Relaxed structures: Ca6ZnGa

Films of Ca6ZnGa with (100) faces were cut to different thicknesses. Each has the bulk's composition, and bare surfaces. Indices refer to the conventional cell of the ordered crystal (I4/mmm). On the tetragonal axes of the simpler crystal in which Zn and Ga aren't told apart, (100) is of the type {110}. The in-plane lattice was held at the bulk's, and all atoms relaxed.

Ca6ZnGa (I4/mmm), relaxed in PBEsol:
{"group": "I4/mmm", "cell": {"a": 5.227, "c": 18.602}, "sites": [["Ca", "4e", 0, 0, 0.2508], ["Ca", "8g", 0, 0.5, 0.0931], ["Ga", "2b", 0, 0, 0.5], ["Zn", "2a", 0, 0, 0]]}

The (100) surface of Ca6ZnGa (I4/mmm), 5.2 Å film, relaxed in r2SCAN:
16
Lattice="18.97 0 0 0 5.2963 0 0 0 15.6136" pbc="T T F"
Ca 1.789 0 6.513
Ca 7.65 0 6.457
Ca 11.32 0 6.457
Ca 17.181 0 6.513
Ca 4.723 2.648 6.47
Ca 14.247 2.648 6.47
Zn 9.485 2.648 6.609
Ga 0 2.648 6.712
Ga 9.485 0 8.902
Zn 0 0 9.004
Ca 4.762 0 9.144
Ca 14.208 0 9.144
Ca 7.696 2.648 9.101
Ca 11.274 2.648 9.101
Ca 1.835 2.648 9.156
Ca 17.135 2.648 9.156

The (100) surface of Ca6ZnGa (I4/mmm), 5.2 Å film, relaxed in PBEsol:
16
Lattice="18.6019 0 0 0 5.2272 0 0 0 15.6136" pbc="T T F"
Ca 1.781 0 6.514
Ca 7.483 0 6.463
Ca 11.119 0 6.463
Ca 16.821 0 6.514
Ca 4.627 2.614 6.487
Ca 13.975 2.614 6.487
Zn 9.301 2.614 6.685
Ga 0 2.614 6.756
Zn 0 0 8.929
Ga 9.301 0 8.857
Ca 4.674 0 9.126
Ca 13.928 0 9.126
Ca 7.52 2.614 9.1
Ca 11.082 2.614 9.1
Ca 1.818 2.614 9.151
Ca 16.784 2.614 9.151

The (100) surface of Ca6ZnGa (I4/mmm), 7.8 Å film, relaxed in r2SCAN:
24
Lattice="18.97 0 0 0 5.2963 0 0 0 18.2273" pbc="T T F"
Ca 1.727 0 6.449
Ca 17.243 0 6.449
Ca 4.694 2.648 6.385
Ca 14.276 2.648 6.385
Ca 7.679 0 6.537
Ca 11.291 0 6.537
Ga 0 2.648 6.545
Zn 9.485 2.648 6.636
Zn 0 0 9.114
Ca 4.703 0 9.114
Ga 9.485 0 9.114
Ca 14.267 0 9.114
Ca 1.768 2.648 9.114
Ca 7.647 2.648 9.114
Ca 11.323 2.648 9.114
Ca 17.202 2.648 9.114
Zn 9.485 2.648 11.591
Ca 7.679 0 11.69
Ca 11.291 0 11.69
Ga 0 2.648 11.682
Ca 1.727 0 11.778
Ca 17.243 0 11.778
Ca 4.694 2.648 11.843
Ca 14.276 2.648 11.843

The (100) surface of Ca6ZnGa (I4/mmm), 7.8 Å film, relaxed in PBEsol:
24
Lattice="18.6019 0 0 0 5.2272 0 0 0 18.2273" pbc="T T F"
Ca 4.593 2.614 6.422
Ca 14.009 2.614 6.422
Ca 1.71 0 6.479
Ca 16.892 0 6.479
Ca 7.516 0 6.56
Ca 11.085 0 6.56
Ga 0 2.614 6.591
Zn 9.301 2.614 6.702
Zn 0 0 9.114
Ca 4.616 0 9.114
Ga 9.301 0 9.114
Ca 13.985 0 9.114
Ca 1.76 2.614 9.114
Ca 7.461 2.614 9.114
Ca 11.141 2.614 9.114
Ca 16.842 2.614 9.114
Zn 9.301 2.614 11.525
Ga 0 2.614 11.636
Ca 1.71 0 11.748
Ca 7.516 0 11.667
Ca 11.085 0 11.667
Ca 16.892 0 11.748
Ca 4.593 2.614 11.806
Ca 14.009 2.614 11.806

The (100) surface of Ca6ZnGa (I4/mmm), 10.5 Å film, relaxed in r2SCAN:
32
Lattice="18.97 0 0 0 5.2963 0 0 0 20.8409" pbc="T T F"
Ca 1.751 0 6.446
Ca 17.219 0 6.446
Ca 4.704 2.648 6.38
Ca 14.266 2.648 6.38
Ca 7.672 0 6.458
Ca 11.298 0 6.458
Ga 0 2.648 6.602
Zn 9.485 2.648 6.594
Ga 9.485 0 8.93
Zn 0 0 8.996
Ca 4.735 0 9.054
Ca 14.235 0 9.054
Ca 1.758 2.648 9.15
Ca 7.71 2.648 9.107
Ca 11.26 2.648 9.107
Ca 17.212 2.648 9.15
Ca 1.775 0 11.734
Ca 7.727 0 11.691
Ca 11.243 0 11.691
Ca 17.195 0 11.734
Ca 4.75 2.648 11.787
Zn 9.485 2.648 11.845
Ca 14.22 2.648 11.787
Ga 0 2.648 11.911
Zn 0 0 14.247
Ga 9.485 0 14.239
Ca 1.813 2.648 14.383
Ca 7.734 2.648 14.395
Ca 11.236 2.648 14.395
Ca 17.157 2.648 14.383
Ca 4.781 0 14.461
Ca 14.189 0 14.461

The (100) surface of Ca6ZnGa (I4/mmm), 10.5 Å film, relaxed in PBEsol:
32
Lattice="18.6019 0 0 0 5.2272 0 0 0 20.8409" pbc="T T F"
Ca 4.605 2.614 6.432
Ca 13.996 2.614 6.432
Ca 1.734 0 6.485
Ca 7.514 0 6.503
Ca 11.087 0 6.503
Ca 16.868 0 6.485
Ga 0 2.614 6.654
Zn 9.301 2.614 6.672
Zn 0 0 9.011
Ga 9.301 0 8.966
Ca 4.65 0 9.071
Ca 13.952 0 9.071
Ca 7.534 2.614 9.13
Ca 11.068 2.614 9.13
Ca 1.749 2.614 9.16
Ca 16.853 2.614 9.16
Ca 1.767 0 11.711
Ca 7.552 0 11.681
Ca 11.05 0 11.681
Ca 16.835 0 11.711
Ca 4.651 2.614 11.77
Zn 9.301 2.614 11.83
Ca 13.951 2.614 11.77
Ga 0 2.614 11.875
Zn 0 0 14.169
Ga 9.301 0 14.187
Ca 1.787 2.614 14.338
Ca 16.815 2.614 14.338
Ca 4.696 0 14.409
Ca 13.906 0 14.409
Ca 7.567 2.614 14.356
Ca 11.034 2.614 14.356

The (100) surface of Ca6ZnGa (I4/mmm), 13.1 Å film, relaxed in r2SCAN:
40
Lattice="18.97 0 0 0 5.2963 0 0 0 23.4545" pbc="T T F"
Ca 1.737 0 6.4
Ca 17.233 0 6.4
Ca 4.709 2.648 6.365
Ca 14.261 2.648 6.365
Ca 7.677 0 6.501
Ca 11.293 0 6.501
Ga 0 2.648 6.513
Zn 9.485 2.648 6.614
Zn 0 0 9.008
Ca 4.715 0 9.039
Ga 9.485 0 9.045
Ca 14.255 0 9.039
Ca 1.749 2.648 9.084
Ca 7.682 2.648 9.111
Ca 11.288 2.648 9.111
Ca 17.221 2.648 9.084
Ca 1.718 0 11.727
Ca 7.717 0 11.727
Ca 11.253 0 11.727
Ca 17.252 0 11.727
Ga 0 2.648 11.727
Ca 4.708 2.648 11.727
Zn 9.485 2.648 11.727
Ca 14.262 2.648 11.727
Ca 7.682 2.648 14.343
Ca 11.288 2.648 14.343
Zn 0 0 14.446
Ca 4.715 0 14.416
Ga 9.485 0 14.41
Ca 14.255 0 14.416
Ca 1.749 2.648 14.371
Ca 17.221 2.648 14.371
Zn 9.485 2.648 16.84
Ga 0 2.648 16.942
Ca 7.677 0 16.954
Ca 11.293 0 16.954
Ca 1.737 0 17.054
Ca 17.233 0 17.054
Ca 4.709 2.648 17.09
Ca 14.261 2.648 17.09

The (100) surface of Ca6ZnGa (I4/mmm), 13.1 Å film, relaxed in PBEsol:
40
Lattice="18.6019 0 0 0 5.2272 0 0 0 23.4545" pbc="T T F"
Ca 4.609 2.614 6.437
Ca 13.993 2.614 6.437
Ca 1.719 0 6.465
Ca 7.52 0 6.548
Ca 11.081 0 6.548
Ca 16.883 0 6.465
Ga 0 2.614 6.592
Zn 9.301 2.614 6.699
Zn 0 0 9.043
Ca 4.634 0 9.072
Ga 9.301 0 9.074
Ca 13.968 0 9.072
Ca 1.738 2.614 9.119
Ca 7.511 2.614 9.144
Ca 11.091 2.614 9.144
Ca 16.863 2.614 9.119
Ca 1.705 0 11.727
Ca 7.551 0 11.727
Ca 11.051 0 11.727
Ca 16.897 0 11.727
Ga 0 2.614 11.727
Ca 4.61 2.614 11.727
Zn 9.301 2.614 11.727
Ca 13.992 2.614 11.727
Ca 1.738 2.614 14.336
Ca 7.511 2.614 14.311
Ca 11.091 2.614 14.311
Ca 16.863 2.614 14.336
Zn 0 0 14.411
Ca 4.634 0 14.383
Ga 9.301 0 14.381
Ca 13.968 0 14.383
Zn 9.301 2.614 16.756
Ca 7.52 0 16.906
Ca 11.081 0 16.906
Ga 0 2.614 16.863
Ca 1.719 0 16.989
Ca 16.883 0 16.989
Ca 4.609 2.614 17.018
Ca 13.993 2.614 17.018
